Relaxed structures from a DFT study of interstitial N in SrTiO3 (Pm-3m)

They can include metastable forms and reference structures, such as a clean host or a free molecule. Learned potentials proposed many of the starting structures, and made any amorphous part.

A periodic cell (NO78Sr26Ti26, atomic moments summing to 0.7 μB), relaxed in r2SCAN:
131
Lattice="11.72 3.9067 0 0 11.72 -3.9067 3.9067 0 11.72" pbc="T T T"
O 1.922 7.809 -1.952
Ti 1.959 9.817 -1.952
O 7.818 9.773 -1.981
Ti 9.751 9.81 -1.962
O 2.159 11.668 -1.964
O 9.788 11.72 -1.967
O 11.717 13.755 -1.98
O 3.926 9.656 -1.924
Ti 5.842 9.772 -1.95
O 5.825 11.697 -1.942
O 7.781 13.596 -1.926
Ti 9.764 13.728 -1.95
Sr 11.718 7.905 -0.163
O 1.86 1.982 0.025
Sr 3.92 3.922 -0.018
Sr 7.801 3.906 -0.002
O 1.971 5.862 -0.002
O 5.827 5.873 0.002
O 9.855 5.874 0.024
Sr 3.895 7.818 0
Sr 7.797 7.826 -0.027
O 1.915 9.76 0.007
O 5.889 9.757 0.002
O 9.754 9.785 -0.002
Sr 3.911 11.71 0.006
Sr 7.822 11.724 -0.004
Sr 11.718 11.721 -0.004
O 9.798 13.649 0.007
O 3.917 1.899 1.919
O 5.801 3.907 1.943
O 7.797 5.788 1.925
O 9.461 7.867 1.945
O 11.719 9.611 1.935
O 3.9 9.69 1.934
O 2.003 11.727 1.944
O 5.748 11.736 1.945
O 7.809 13.608 1.923
Ti 2.026 1.983 1.954
Ti 5.874 1.95 1.958
O 9.564 3.856 1.962
O 2.253 3.962 1.961
N 11.717 5.319 1.973
Ti 1.952 5.82 1.956
Ti 5.836 5.872 1.954
Ti 9.688 5.889 1.953
O 3.931 6.035 1.98
O 11.722 6.645 1.968
O 1.847 7.815 1.959
O 5.985 7.837 1.971
Ti 1.964 9.731 1.962
Ti 9.758 9.73 1.959
Ti 5.883 9.767 1.955
O 7.795 9.959 1.982
O 9.872 11.725 1.975
Ti 9.763 13.639 1.965
O 11.716 13.746 2.008
O 1.917 1.969 3.883
O 5.829 1.969 3.907
Sr 3.927 3.918 3.926
Sr 7.803 3.9 3.915
O 5.881 5.85 3.905
O 9.805 5.893 3.881
Sr 3.906 7.822 3.913
Sr 7.802 7.826 3.928
O 5.834 9.79 3.91
O 9.798 9.764 3.916
O 13.646 9.78 3.914
Sr 3.902 11.719 3.895
Sr 7.811 11.723 3.914
Sr 11.717 11.721 3.908
O 9.708 13.691 3.915
O 13.701 13.682 3.911
Sr 11.717 3.824 4.041
Sr 11.72 7.909 4.083
O 9.721 3.91 5.839
O 3.912 5.838 5.842
O 5.843 7.815 5.84
O 7.812 9.751 5.838
O 11.714 13.656 5.822
Ti 5.856 1.942 5.86
O 3.894 2.023 5.871
O 5.902 3.91 5.876
O 11.72 5.83 5.865
Ti 5.869 5.862 5.858
O 7.825 5.897 5.853
Ti 9.77 5.851 5.866
Ti 13.675 5.855 5.865
O 9.799 7.818 5.882
O 13.634 7.822 5.866
O 3.907 9.778 5.88
Ti 5.861 9.762 5.855
Ti 9.758 9.783 5.877
O 11.718 9.809 5.899
Ti 13.686 9.781 5.872
O 5.87 11.724 5.884
O 9.739 11.727 5.856
O 13.696 11.724 5.862
Ti 9.757 13.683 5.866
Ti 13.661 13.672 5.859
Sr 3.905 11.65 7.698
O 5.894 1.942 7.814
Sr 3.908 3.917 7.8
Sr 7.808 3.913 7.813
Sr 11.719 3.908 7.827
O 9.789 5.843 7.812
O 5.861 5.875 7.804
O 13.642 5.856 7.814
Sr 3.911 7.826 7.823
Sr 7.817 7.822 7.818
Sr 11.725 7.821 7.835
O 5.877 9.744 7.808
O 9.739 9.781 7.816
O 13.699 9.768 7.81
Sr 7.819 11.72 7.813
Sr 11.721 11.731 7.823
O 9.799 13.667 7.814
O 13.647 13.667 7.809
O 3.906 1.943 9.708
O 7.817 5.867 9.745
O 9.811 7.799 9.748
Ti 5.854 1.967 9.765
O 7.8 1.972 9.829
O 5.847 3.91 9.751
O 9.775 3.908 9.775
O 13.669 3.906 9.776
O 11.732 5.848 9.817
O 3.908 5.86 9.764
Ti 5.866 5.901 9.757
Ti 9.769 5.871 9.768
Ti 13.677 5.871 9.764
O 13.68 7.812 9.765

A periodic cell (NO78Sr26Ti26, charge +2, atomic moments summing to 0.8 μB), relaxed in r2SCAN:
131
Lattice="11.72 3.9067 0 0 11.72 -3.9067 3.9067 0 11.72" pbc="T T T"
O 1.959 7.872 -2.112
O 0.004 5.886 -1.958
O 5.841 7.815 -1.951
O 3.892 9.801 -1.997
Ti 5.872 9.754 -1.969
O 11.734 13.699 -1.99
O 7.815 9.737 -1.942
Ti 9.765 9.761 -1.948
O 5.912 11.724 -1.922
O 9.761 11.724 -1.941
O 7.825 13.685 -1.91
Ti 9.761 13.663 -1.919
Ti 1.952 9.816 -1.81
O 1.951 11.735 -1.781
O 5.915 1.982 0.017
O 1.967 2.109 0.015
Sr 3.919 3.93 0.033
Sr 7.772 3.909 0.015
O 1.945 5.908 -0.024
O 5.872 5.857 0.011
O 9.712 5.889 0.01
Sr 3.91 7.794 0.017
Sr 7.821 7.798 -0.005
Sr 11.695 7.832 0.021
O 1.951 9.669 0.008
O 5.834 9.745 -0.015
O 9.768 9.759 0.001
Sr 7.823 11.719 0
Sr 11.693 11.71 0.033
Sr 3.916 11.753 0.013
O 9.788 13.668 0.014
Sr 11.362 3.99 0.082
Ti 1.945 1.947 1.935
O 3.903 5.865 1.945
O 11.711 5.859 1.946
Ti 5.851 9.755 1.872
O 7.804 9.758 1.939
O 11.713 9.767 1.945
O 1.959 11.711 1.913
O 5.861 11.702 1.919
O 3.925 1.948 1.963
Ti 5.888 1.987 2.009
O 1.953 3.929 1.977
O 5.869 3.916 1.975
O 9.729 3.917 1.986
Ti 1.933 5.848 1.954
Ti 5.849 5.867 1.975
O 7.802 5.882 1.989
Ti 9.737 5.887 1.985
O 1.947 7.812 1.993
O 5.848 7.815 1.969
O 9.762 7.819 1.974
Ti 1.947 9.758 2.012
O 3.902 9.762 1.954
Ti 9.756 9.777 1.954
O 9.761 11.719 1.963
O 7.813 13.666 1.974
Ti 9.771 13.683 1.97
O 11.722 13.676 1.961
O 1.956 2.026 3.923
O 5.862 1.971 3.938
Sr 3.884 3.893 3.908
Sr 7.827 3.901 3.924
Sr 11.697 3.939 3.935
O 5.84 5.846 3.93
O 9.772 5.871 3.919
Sr 3.835 7.741 3.868
Sr 7.866 7.764 3.872
Sr 11.729 7.816 3.909
O 5.86 9.796 3.866
O 9.764 9.77 3.905
O 13.672 9.768 3.915
Sr 3.855 11.732 3.896
Sr 7.865 11.729 3.898
Sr 11.712 11.71 3.921
O 9.764 13.672 3.917
O 13.671 13.694 3.913
Ti 5.851 9.543 5.646
Ti 13.672 5.86 5.84
O 3.924 9.736 5.827
O 7.791 9.711 5.822
Ti 9.761 9.758 5.845
O 11.723 13.671 5.844
O 3.913 1.945 5.885
Ti 5.865 1.903 5.897
O 5.862 3.869 5.933
O 9.761 3.905 5.869
O 3.902 5.84 5.87
Ti 5.854 5.761 5.875
O 7.806 5.848 5.854
O 11.719 5.848 5.878
Ti 9.767 5.863 5.882
O 5.849 7.765 5.903
O 9.773 7.809 5.87
O 13.667 7.814 5.9
O 11.715 9.758 5.854
Ti 13.664 9.752 5.862
O 9.768 11.717 5.869
O 13.668 11.723 5.861
Ti 9.778 13.692 5.861
Ti 13.669 13.663 5.876
O 5.879 11.586 6.074
N 5.852 11.33 7.426
O 5.863 9.982 7.683
Sr 3.873 3.91 7.809
Sr 7.838 3.916 7.821
Sr 11.716 3.918 7.823
O 5.862 5.845 7.809
O 13.683 5.835 7.82
O 9.744 5.865 7.821
Sr 3.849 7.79 7.816
Sr 7.859 7.795 7.813
Sr 11.723 7.812 7.804
O 9.777 9.768 7.812
O 13.667 9.79 7.821
Sr 11.757 11.724 7.816
O 13.655 13.672 7.822
O 5.866 1.793 7.875
Sr 8.16 11.818 7.901
O 5.852 3.926 9.701
Ti 5.852 5.945 9.745
O 11.714 5.875 9.75
Ti 13.655 5.869 9.748
O 3.924 1.908 9.806
O 7.808 1.927 9.798
Ti 5.857 2.099 9.801
O 9.758 3.911 9.766
O 13.658 3.905 9.782
O 7.805 5.872 9.779
Ti 9.757 5.866 9.782
O 13.707 7.811 9.752

A periodic cell (NO78Sr26Ti26, charge +3), relaxed in r2SCAN:
131
Lattice="11.72 3.9067 0 0 11.72 -3.9067 3.9067 0 11.72" pbc="T T T"
O 1.889 7.839 -2.012
Ti 5.873 9.784 -1.965
Ti 9.779 9.761 -1.982
O 7.839 9.875 -2.008
O 9.902 11.712 -2.017
O 5.752 11.754 -1.967
Ti 9.793 13.648 -1.975
O 11.749 13.823 -1.955
O 0.029 5.802 -1.925
Ti 1.959 9.662 -1.93
O 3.916 9.724 -1.911
O 7.846 13.551 -1.91
O 2.221 11.899 -1.788
Sr 4.032 4.041 -0.161
O 1.792 1.975 -0.07
Sr 11.699 7.897 -0.095
Sr 7.842 3.892 -0.026
O 10.031 5.817 0.046
O 2.042 5.91 -0.026
O 5.828 5.874 -0.007
Sr 3.942 7.831 -0.01
Sr 7.798 7.855 -0.033
O 1.938 9.751 0.002
O 5.938 9.773 -0.002
O 9.753 9.769 -0.002
Sr 7.846 11.687 0.001
Sr 11.699 11.705 -0.012
O 9.756 13.556 0.011
Sr 4.055 11.631 0.077
Ti 2.203 2.263 1.644
O 4.002 2.263 1.693
O 7.872 6.039 1.84
Ti 5.966 1.961 1.922
O 1.773 3.974 1.908
Ti 5.814 5.853 1.945
Ti 1.937 5.976 1.932
O 2.103 7.833 1.947
O 5.77 7.803 1.948
Ti 1.949 9.805 1.942
O 3.941 9.843 1.925
O 11.749 9.934 1.895
O 6.092 3.937 1.963
O 9.675 3.907 1.993
O 3.935 5.714 1.993
Ti 9.649 5.844 1.988
O 10.078 7.749 1.951
O 7.862 9.585 1.999
Ti 5.875 9.732 1.974
Ti 9.787 9.71 1.954
O 5.972 11.704 1.955
O 9.658 11.67 2.005
Ti 9.688 13.571 2.015
O 11.714 13.573 2.012
O 12.13 5.46 2.341
N 1.422 0.788 3.115
O 2.208 1.788 3.732
O 5.783 1.961 3.88
Sr 7.786 3.879 3.949
Sr 3.986 3.962 3.932
O 9.699 5.84 3.908
O 5.961 5.884 3.905
Sr 3.921 7.836 3.916
Sr 11.728 7.817 3.943
O 9.838 9.714 3.908
O 5.86 9.752 3.92
O 13.662 9.79 3.881
Sr 3.925 11.682 3.912
Sr 7.814 11.661 3.914
Sr 11.726 11.72 3.918
O 9.695 13.623 3.922
O 13.751 13.653 3.908
Sr 7.803 7.815 3.957
Sr 11.333 3.673 4.136
O 11.752 5.856 5.703
O 13.752 7.756 5.714
Ti 5.847 1.93 5.823
O 7.799 1.983 5.796
O 5.833 3.906 5.837
O 3.933 5.894 5.795
O 7.838 9.803 5.841
Ti 13.693 9.759 5.825
O 5.84 11.74 5.816
O 11.75 13.716 5.779
Ti 13.683 13.67 5.837
O 3.917 1.871 5.916
O 9.744 3.884 5.95
O 13.635 3.898 5.883
O 7.837 5.846 5.943
Ti 5.878 5.86 5.868
Ti 9.769 5.86 5.884
O 5.916 7.834 5.921
O 9.762 7.8 5.876
O 3.934 9.73 5.912
O 11.754 9.705 5.889
Ti 5.874 9.764 5.884
Ti 9.795 9.752 5.851
O 9.832 11.708 5.863
O 13.659 11.705 5.884
Ti 9.784 13.664 5.867
Ti 13.656 5.839 5.977
Sr 7.909 11.682 7.747
O 5.965 1.976 7.785
Sr 3.922 3.915 7.781
Sr 7.84 3.908 7.783
Sr 11.71 3.88 7.845
O 5.821 5.85 7.805
O 9.928 5.89 7.815
O 13.575 5.898 7.803
Sr 3.906 7.778 7.776
Sr 7.845 7.82 7.808
Sr 11.736 7.847 7.827
O 13.744 9.68 7.786
O 9.758 9.772 7.814
Sr 3.916 11.671 7.794
Sr 11.757 11.708 7.781
O 9.919 13.681 7.793
O 13.649 13.699 7.815
O 5.919 9.923 7.856
O 3.926 2.03 9.606
Ti 5.882 1.931 9.653
O 9.758 3.917 9.73
O 13.755 3.916 9.745
Ti 5.884 5.814 9.741
O 7.854 5.946 9.682
Ti 9.824 5.889 9.749
O 5.956 3.922 9.758
Ti 13.723 5.857 9.837
O 9.868 7.836 9.759
O 13.632 7.809 9.806
O 7.831 1.917 9.866
O 11.777 5.817 9.897

A periodic cell (NO36Sr12Ti12, charge +3), relaxed in r2SCAN:
61
Lattice="3.9067 7.8133 3.9067 3.9067 3.9067 -7.8133 -3.9067 7.8133 -3.9067" pbc="T T T"
O 1.655 11.853 -10.056
O 1.997 7.816 -9.678
Ti 1.953 9.637 -9.712
O 0.001 9.721 -9.714
N 0.56 12.308 -9.512
O 1.809 13.507 -7.923
O 2.002 9.897 -7.836
Sr 3.92 11.722 -7.759
Sr 3.942 15.677 -7.733
Sr -0.125 11.586 -7.367
O 4.026 5.576 -6.164
O 3.911 13.679 -5.97
O 1.951 15.605 -5.967
O 2.134 7.77 -5.936
O 0.038 9.648 -5.868
Ti 5.799 9.818 -5.873
Ti 5.841 13.643 -5.855
O 1.902 3.916 -5.797
Ti 1.8 5.856 -5.841
O -0.006 5.953 -5.774
O -2.003 7.824 -5.762
Ti -2.001 9.714 -5.794
Ti 1.965 9.744 -5.81
O 3.917 9.825 -5.811
O 1.937 11.708 -5.767
O -0.018 13.661 -5.772
Ti 1.948 13.695 -5.831
O 5.785 7.852 -5.74
Sr 0.025 3.885 -3.872
O 2.063 5.918 -3.928
Sr 0.049 7.83 -3.929
O 1.925 9.695 -3.885
O 5.908 9.842 -3.916
O -1.747 9.94 -3.875
Sr 3.89 11.709 -3.9
Sr 0.086 11.794 -3.911
O 5.791 13.595 -3.9
O 2.034 13.754 -3.921
Sr 3.865 15.629 -3.873
Sr 3.908 7.84 -3.834
O 1.843 3.943 -1.973
O -0.06 6.026 -2.025
O 3.936 9.754 -1.99
Ti -1.679 10.019 -1.967
O 2.009 11.747 -2.014
O -0.004 13.641 -2.039
Ti 1.933 5.888 -1.934
O 1.978 7.841 -1.864
Ti 2.078 9.755 -1.913
Ti 5.914 9.81 -1.922
Ti 1.898 13.639 -1.911
O 0.008 1.94 -1.816
O 0.069 9.8 -1.813
Sr 0.013 3.926 -0.03
O 1.855 5.795 0.005
Sr 3.932 7.812 -0.021
O 5.818 9.709 0.032
O 2.076 9.87 0.028
O 1.861 13.649 0.012
O 1.968 7.824 1.853
Sr 3.766 7.687 3.644

A periodic cell (NO36Sr12Ti12, charge +3), relaxed in r2SCAN:
61
Lattice="3.9067 7.8133 3.9067 3.9067 3.9067 -7.8133 -3.9067 7.8133 -3.9067" pbc="T T T"
O 1.972 7.842 -9.732
Ti 2.226 13.943 -9.478
O -1.932 9.799 -7.785
O 1.915 9.876 -7.85
Sr -0.028 11.696 -7.792
O 1.954 13.742 -7.729
Sr 4.007 15.676 -7.707
O 4.158 5.682 -6.016
Ti -2.01 9.727 -5.962
Ti 5.725 9.762 -5.993
Ti 1.85 5.818 -5.919
O 2.062 7.785 -5.895
O 5.817 7.859 -5.874
Ti 1.902 9.759 -5.857
O 3.87 9.779 -5.911
O 3.917 13.71 -5.863
O 3.905 17.608 -5.901
O 0.032 5.904 -5.812
O -0.018 9.729 -5.771
O 1.95 11.726 -5.835
O 0.001 13.67 -5.793
Ti 1.955 13.681 -5.755
O 1.967 15.637 -5.789
Sr 7.451 11.41 -4.239
O 2.084 5.835 -3.931
Sr 0.038 7.789 -3.938
Sr 3.864 7.861 -3.86
O 5.762 9.699 -3.92
O 1.98 9.752 -3.9
Sr 3.85 11.709 -3.921
Sr 0.043 11.76 -3.945
O 5.858 13.632 -3.916
O 2.01 13.664 -3.877
Sr 3.882 15.617 -3.895
O -1.997 9.625 -3.69
N -2.854 8.744 -2.953
O -1.992 8.023 -2.054
Ti -1.953 5.783 -1.956
O -0.028 5.943 -2.017
Ti 1.963 5.854 -2.006
Ti 5.881 9.751 -2.011
O 2.033 11.732 -1.951
O 5.857 11.713 -1.97
O -0.02 13.607 -2.047
O -0.006 1.92 -1.908
O 1.935 3.879 -1.863
O 1.959 7.819 -1.943
O 3.929 9.748 -1.912
Ti 2.051 9.78 -1.949
O 0.083 9.868 -1.863
Ti 1.888 13.662 -1.925
O 1.929 15.618 -1.944
Sr -0.039 3.886 -0.042
O 1.881 5.853 -0.031
Sr 0.024 7.796 0.022
Sr 3.891 7.807 -0.048
O 1.995 9.815 0.02
Sr 3.92 11.709 -0.023
O 1.902 13.683 -0.001
O 1.865 7.806 1.857
Ti 1.925 9.742 1.924

A periodic cell (NO36Sr12Ti12, charge +2, atomic moments summing to 0.8 μB), relaxed in r2SCAN:
61
Lattice="3.9067 7.8133 3.9067 3.9067 3.9067 -7.8133 -3.9067 7.8133 -3.9067" pbc="T T T"
O 1.961 7.804 -9.688
Ti 1.959 13.872 -9.553
O 1.944 9.905 -7.872
Sr 3.879 7.801 -7.819
Sr -0.024 11.718 -7.8
O 1.93 13.693 -7.767
Ti -1.961 9.743 -5.99
Ti 1.994 5.823 -5.899
O 1.972 7.82 -5.938
O 3.897 9.744 -5.897
O -0.01 9.761 -5.853
Ti 1.954 9.793 -5.885
O 1.975 11.724 -5.863
O 5.792 11.717 -5.865
O 3.907 13.705 -5.87
O 3.903 17.599 -5.887
O 0.007 5.867 -5.832
O 3.931 5.886 -5.838
O 0.002 13.634 -5.826
Ti 1.962 13.663 -5.754
O 1.936 15.63 -5.787
Sr 0.376 7.722 -3.991
Sr 7.491 11.616 -3.993
O 1.952 2.062 -3.91
O 1.995 5.777 -3.893
O 1.967 9.748 -3.924
O 5.813 9.694 -3.918
Sr 0.049 11.725 -3.898
Sr 3.858 11.712 -3.885
O 1.97 13.602 -3.895
O 5.85 13.643 -3.909
Sr 3.918 15.59 -3.89
Sr 3.873 7.856 -3.846
O -1.937 9.535 -3.78
N -1.924 8.192 -3.519
O -1.966 7.934 -2.166
O 1.949 15.615 -2.12
Ti -1.943 5.736 -1.966
O -0.017 5.88 -1.977
O 1.971 7.795 -1.965
Ti 5.85 9.73 -1.994
O 1.946 11.696 -1.99
O 5.85 11.713 -2.003
O -0.025 13.692 -1.953
O 0 1.91 -1.91
Ti 1.971 5.831 -1.94
O -0.021 9.779 -1.891
Ti 1.944 9.798 -1.949
O 3.903 9.767 -1.941
Ti 1.96 13.706 -1.902
O 1.937 3.855 -1.789
O 1.933 5.912 0.003
Sr 0.034 7.816 -0.002
Sr 3.889 7.803 -0.025
O 1.976 9.78 0.017
Sr 0.045 11.746 0.03
Sr 3.914 11.723 -0.048
O 1.936 13.513 -0.008
O 1.954 3.929 1.854
Ti 1.922 5.888 1.9
Ti 1.943 9.742 1.932

A periodic cell (NO36Sr12Ti12, charge +3), relaxed in HSE06:
61
Lattice="3.9067 7.8133 3.9067 3.9067 3.9067 -7.8133 -3.9067 7.8133 -3.9067" pbc="T T T"
O 0.022 9.786 -9.791
Ti 1.969 9.782 -9.575
O 1.953 11.738 -9.632
Sr -0.016 11.77 -7.854
O 1.897 5.938 -7.824
O 1.953 9.669 -7.798
Sr 3.925 11.732 -7.781
O 1.936 13.738 -7.822
Sr 3.836 15.592 -7.825
Sr 3.894 7.804 -7.741
Ti 1.939 13.677 -5.99
O 3.883 5.862 -5.881
O 3.922 9.772 -5.868
Ti -1.97 9.946 -5.862
O 1.953 11.708 -5.932
O -0.009 13.653 -5.868
O 3.913 13.698 -5.915
Ti 5.835 13.695 -5.87
O 1.953 15.623 -5.862
O 1.913 3.911 -5.794
Ti 1.91 5.924 -5.798
O 1.954 7.826 -5.809
O -0.009 9.725 -5.808
Ti 1.95 9.811 -5.786
O 5.859 11.742 -5.84
O -1.964 7.652 -5.555
N -1.997 7.389 -4.337
O -1.975 6.175 -4.073
Sr 3.96 11.659 -3.98
O 1.987 13.641 -3.98
Sr 3.953 15.624 -3.955
Sr 0.054 3.891 -3.909
O 1.942 5.892 -3.9
Sr 3.964 7.822 -3.942
O 2.002 9.824 -3.895
O 5.862 9.791 -3.889
O -1.939 9.894 -3.889
Sr -0.068 11.686 -3.937
Sr 0.345 7.945 -3.786
Sr 7.406 11.854 -3.782
O 1.975 17.446 -3.836
Ti 1.953 13.407 -2.24
O 1.945 3.925 -2.014
O -0.016 5.909 -2.011
Ti -1.952 9.723 -2.015
O 0.028 9.746 -1.952
O 0.068 13.667 -2.004
O 0.035 1.922 -1.919
Ti 1.968 5.906 -1.929
O 2.008 7.818 -1.947
Ti 2.002 9.73 -1.877
Ti 5.867 9.729 -1.944
O 3.923 9.763 -1.917
O 1.971 11.678 -1.868
O -1.929 11.757 -1.929
O 3.839 13.693 -1.948
O 1.944 5.862 -0.019
Sr 3.858 7.816 -0.019
O 1.992 9.723 -0.003
O 1.971 11.778 1.796
Ti 1.95 5.827 1.945

A periodic cell (NO36Sr12Ti12, charge +2, net moment 1 μB), relaxed in HSE06:
61
Lattice="3.9067 7.8133 3.9067 3.9067 3.9067 -7.8133 -3.9067 7.8133 -3.9067" pbc="T T T"
O 0.011 9.775 -9.764
Ti 1.96 9.789 -9.611
O 1.955 11.736 -9.606
O 1.921 5.934 -7.827
Sr 0.032 7.818 -7.826
Sr 3.891 7.808 -7.757
O 1.957 9.679 -7.809
Sr 3.925 11.737 -7.782
Sr -0.015 11.761 -7.836
O 1.94 13.743 -7.822
Sr 3.859 15.623 -7.811
Ti 1.944 13.691 -5.986
O 3.9 5.859 -5.88
O 3.908 9.768 -5.87
Ti -1.969 9.912 -5.856
O 1.97 11.718 -5.92
O 5.858 11.739 -5.851
O -0.004 13.651 -5.856
O 3.909 13.709 -5.897
Ti 5.84 13.699 -5.862
O 1.942 15.626 -5.856
O 1.942 3.9 -5.79
Ti 1.904 5.907 -5.81
O 1.946 7.821 -5.817
O 5.863 7.839 -5.823
O 0.001 9.759 -5.83
Ti 1.959 9.813 -5.798
O -1.945 7.665 -5.646
N -1.988 7.411 -4.32
O -1.971 6.094 -4.062
Sr 3.961 11.673 -3.968
O 1.978 13.647 -3.962
Sr 0.032 3.917 -3.902
O 1.948 5.889 -3.902
Sr 3.956 7.825 -3.932
O 1.998 9.822 -3.893
O 5.863 9.785 -3.891
O -1.938 9.924 -3.897
Sr -0.052 11.687 -3.938
Sr 0.307 7.924 -3.814
Sr 7.447 11.821 -3.812
O 1.964 17.457 -3.847
Ti 1.95 13.454 -2.194
O 1.945 3.915 -2.02
O -0.003 5.903 -1.989
Ti -1.965 9.724 -2.019
O 0.017 13.636 -2.033
O 3.889 13.633 -1.987
O 0.021 1.946 -1.927
Ti 1.96 5.894 -1.922
O 2.008 7.815 -1.944
Ti 1.988 9.729 -1.882
Ti 5.861 9.744 -1.929
O 0.026 9.753 -1.95
O 3.917 9.778 -1.92
O 1.956 11.689 -1.887
O 1.932 5.851 -0.02
Sr 3.876 7.822 0.009
O 1.981 9.732 0
O 1.971 11.773 1.808
Ti 1.963 5.818 1.948

A periodic cell (NO36Sr12Ti12, charge +1), relaxed in HSE06:
61
Lattice="3.9067 7.8133 3.9067 3.9067 3.9067 -7.8133 -3.9067 7.8133 -3.9067" pbc="T T T"
Ti 1.896 9.668 -9.79
O 1.884 7.831 -9.708
O 0.05 9.904 -9.733
Ti 1.877 13.811 -9.621
O 2.034 9.915 -7.861
Sr 3.811 7.838 -7.842
Sr -0.088 11.713 -7.777
Sr 3.892 11.744 -7.798
O 1.883 13.656 -7.763
Sr 3.873 15.67 -7.778
Ti -2.012 9.737 -5.973
O 0.016 9.751 -6.002
Ti 1.959 5.813 -5.923
O 1.951 7.856 -5.908
Ti 1.867 9.775 -5.904
Ti 5.753 9.75 -5.942
Ti 5.797 13.638 -5.9
O 3.934 13.653 -5.906
O 0.011 5.9 -5.831
O 3.889 9.809 -5.812
O 1.915 11.743 -5.804
Ti 1.874 13.658 -5.817
O 2.045 15.653 -5.804
O 3.858 5.983 -5.726
Sr 7.504 11.545 -4.069
Sr 0.146 7.683 -4.041
O 1.951 5.815 -3.86
Sr 3.792 7.84 -3.89
O 5.851 9.709 -3.902
O 1.85 9.761 -3.892
Sr 0 11.749 -3.892
Sr 3.814 11.718 -3.906
O 1.992 13.667 -3.905
O 5.835 13.653 -3.889
Sr 3.86 15.577 -3.896
O -1.494 9.551 -3.809
N -2.262 8.58 -3.149
O -1.522 7.898 -2.16
O 0.011 5.729 -1.981
Ti 1.865 5.832 -1.97
O 3.922 9.716 -1.992
Ti 5.761 9.731 -2.015
Ti 1.841 9.788 -1.965
O 2.046 11.732 -1.977
O 5.837 11.724 -1.968
O -0.009 13.633 -1.988
O 1.942 15.628 -1.998
O 3.907 5.934 -1.884
O 1.869 7.824 -1.929
Ti 1.92 13.678 -1.936
O 0.052 1.982 -1.771
O 2.039 3.866 -1.813
O 0.052 9.972 -1.695
Sr 3.872 11.725 -0.069
O 1.88 5.899 0.016
Sr 3.847 7.791 -0.032
O 5.771 9.821 0.019
O 1.926 13.618 0
O 2.109 9.8 0.057
O 1.885 3.939 1.877
O 1.947 7.82 1.927

A periodic cell (NO36Sr12Ti12, net moment 1 μB), relaxed in HSE06:
61
Lattice="3.9067 7.8133 3.9067 3.9067 3.9067 -7.8133 -3.9067 7.8133 -3.9067" pbc="T T T"
O 0.001 9.826 -9.814
O 1.971 13.673 -7.85
O 2.034 5.844 -7.781
O -1.878 9.73 -7.797
O 1.915 9.77 -7.813
Sr 3.911 11.697 -7.805
Sr 3.918 15.648 -7.775
Sr 0.016 11.626 -7.676
Ti 1.878 5.887 -5.863
O 1.673 7.862 -5.883
O 3.908 9.615 -5.906
Ti -1.937 9.756 -5.85
O 2.014 11.72 -5.866
O 5.798 11.718 -5.864
O 0.013 13.627 -5.887
Ti 1.969 13.67 -5.854
O 1.939 15.611 -5.871
N 3.905 5.335 -5.825
O 3.91 6.638 -5.834
O -1.873 7.825 -5.824
Ti 1.968 9.708 -5.848
O -0.03 9.885 -5.763
O 3.904 13.701 -5.807
O 1.973 5.886 -3.945
Sr 0.002 7.81 -3.899
O -2.068 9.795 -3.879
O 2.024 9.755 -3.903
O 5.814 9.768 -3.908
Sr 0.025 11.736 -3.909
Sr 3.909 11.708 -3.925
O 1.928 13.678 -3.901
Sr 3.894 15.633 -3.945
Sr 3.925 7.912 -3.718
O 1.915 3.903 -1.99
O 0.033 5.819 -1.962
Ti -1.957 5.92 -1.973
Ti 1.954 5.859 -1.965
O -1.778 7.748 -1.979
O 0.008 9.701 -2.029
Ti -1.879 9.789 -1.956
O 1.9 11.707 -1.965
O 3.895 13.603 -1.992
Ti 1.94 13.668 -1.963
O -1.943 3.888 -1.943
O 1.963 7.789 -1.944
O 3.871 9.718 -1.868
Ti 1.957 9.77 -1.938
Ti 5.866 9.83 -1.933
O 5.677 11.647 -1.933
O -1.667 11.773 -1.945
O 0.031 13.795 -1.942
Sr -0.013 3.978 -0.174
O 1.977 5.846 -0.012
Sr 3.908 7.804 0.002
O 1.865 9.768 -0.004
Sr 3.893 11.707 0
O 1.981 13.638 -0.014
Ti 1.952 5.802 1.941
O 3.892 9.716 1.881
Ti 1.95 9.759 1.94
Sr 3.89 7.746 3.79

A periodic cell (NO36Sr12Ti12, charge -1), relaxed in HSE06:
61
Lattice="3.9067 7.8133 3.9067 3.9067 3.9067 -7.8133 -3.9067 7.8133 -3.9067" pbc="T T T"
O 0.003 9.821 -9.82
Ti 1.886 13.658 -9.773
O 2.021 5.855 -7.807
O -1.865 9.728 -7.799
O 1.905 9.779 -7.814
O 1.999 13.677 -7.822
Sr 3.904 15.631 -7.799
Sr 0.015 11.647 -7.677
Ti 2.024 5.849 -5.864
O 1.685 7.863 -5.884
O 3.904 9.629 -5.912
Ti 1.978 9.694 -5.854
Ti -1.922 9.761 -5.852
O 2.028 11.726 -5.856
O 5.787 11.728 -5.87
O 0.013 13.632 -5.889
Ti 1.967 13.659 -5.865
O 1.943 15.619 -5.864
N 3.905 5.282 -5.815
O 3.91 6.701 -5.834
O -1.87 7.827 -5.824
O 3.905 13.714 -5.797
O -0.023 9.881 -5.749
O 1.942 5.914 -3.915
Sr 0.006 7.801 -3.909
O 2.037 9.749 -3.898
O -2.06 9.817 -3.906
O 5.806 9.775 -3.902
Sr 0.015 11.718 -3.895
Sr 3.916 11.712 -3.908
O 1.922 13.683 -3.901
Sr 3.912 15.608 -3.925
Sr 3.922 7.901 -3.72
O 1.91 3.908 -2.005
Ti -1.974 5.901 -1.977
Ti 1.942 5.86 -1.975
O -1.79 7.755 -1.986
O 0.014 9.692 -2.038
O 1.888 11.709 -1.966
O 3.886 13.595 -1.996
Ti 1.994 13.666 -1.969
O -1.944 3.901 -1.945
O 0.028 5.83 -1.944
O 1.972 7.794 -1.923
O 3.883 9.728 -1.853
Ti 1.899 9.764 -1.943
Ti 5.84 9.809 -1.934
O 5.693 11.66 -1.922
O -1.677 11.769 -1.938
O 0.021 13.794 -1.944
Sr -0.009 3.969 -0.17
O 1.982 5.837 -0.007
Sr -0.005 7.796 -0.009
Sr 3.908 7.799 0.001
O 1.856 9.78 0
Sr 3.887 11.716 -0.02
O 1.985 13.639 -0.009
Ti 1.981 5.793 1.938
O 3.894 9.721 1.869
Ti 1.949 9.752 1.941
Sr 3.899 7.772 3.792
